Relaxed structures: Ca2Mn2N

Biaxial strain was applied to Ca2Mn2N in the (001) plane. Positive strain is tensile. Indices refer to the conventional cell of the ordered crystal (P4/mmm). The atoms and the rest of the lattice relaxed, so that the only stress is the imposed one.

Ca2Mn2N (P4/mmm), -1% biaxial strain in the (001) plane, spin-polarized, relaxed in PBE (Quantum ESPRESSO):
{"group": "P4/mmm", "cell": {"a": 5.01, "c": 3.757}, "sites": [["Ca", "2e", 0, 0.5, 0.5], ["Mn", "1a", 0, 0, 0], ["Mn", "1c", 0.5, 0.5, 0], ["N", "1d", 0.5, 0.5, 0.5]]}

Ca2Mn2N (P4/mmm), -0.5% biaxial strain in the (001) plane, spin-polarized, relaxed in PBE (Quantum ESPRESSO):
{"group": "P4/mmm", "cell": {"a": 5.035, "c": 3.75}, "sites": [["Ca", "2e", 0, 0.5, 0.5], ["Mn", "1a", 0, 0, 0], ["Mn", "1c", 0.5, 0.5, 0], ["N", "1d", 0.5, 0.5, 0.5]]}

Ca2Mn2N (P4/mmm), +0.5% biaxial strain in the (001) plane, spin-polarized, relaxed in PBE (Quantum ESPRESSO):
{"group": "P4/mmm", "cell": {"a": 5.086, "c": 3.738}, "sites": [["Ca", "2e", 0, 0.5, 0.5], ["Mn", "1a", 0, 0, 0], ["Mn", "1c", 0.5, 0.5, 0], ["N", "1d", 0.5, 0.5, 0.5]]}

Ca2Mn2N (P4/mmm), +1% biaxial strain in the (001) plane, spin-polarized, relaxed in PBE (Quantum ESPRESSO):
{"group": "P4/mmm", "cell": {"a": 5.111, "c": 3.731}, "sites": [["Ca", "2e", 0, 0.5, 0.5], ["Mn", "1a", 0, 0, 0], ["Mn", "1c", 0.5, 0.5, 0], ["N", "1d", 0.5, 0.5, 0.5]]}

Ca2Mn2N (P4/mmm), +1% biaxial strain in the (001) plane, other dimensions held, spin-polarized, relaxed in PBE (Quantum ESPRESSO):
{"group": "P4/mmm", "cell": {"a": 5.111, "c": 3.743}, "sites": [["Ca", "2e", 0, 0.5, 0.5], ["Mn", "1a", 0, 0, 0], ["Mn", "1c", 0.5, 0.5, 0], ["N", "1d", 0.5, 0.5, 0.5]]}
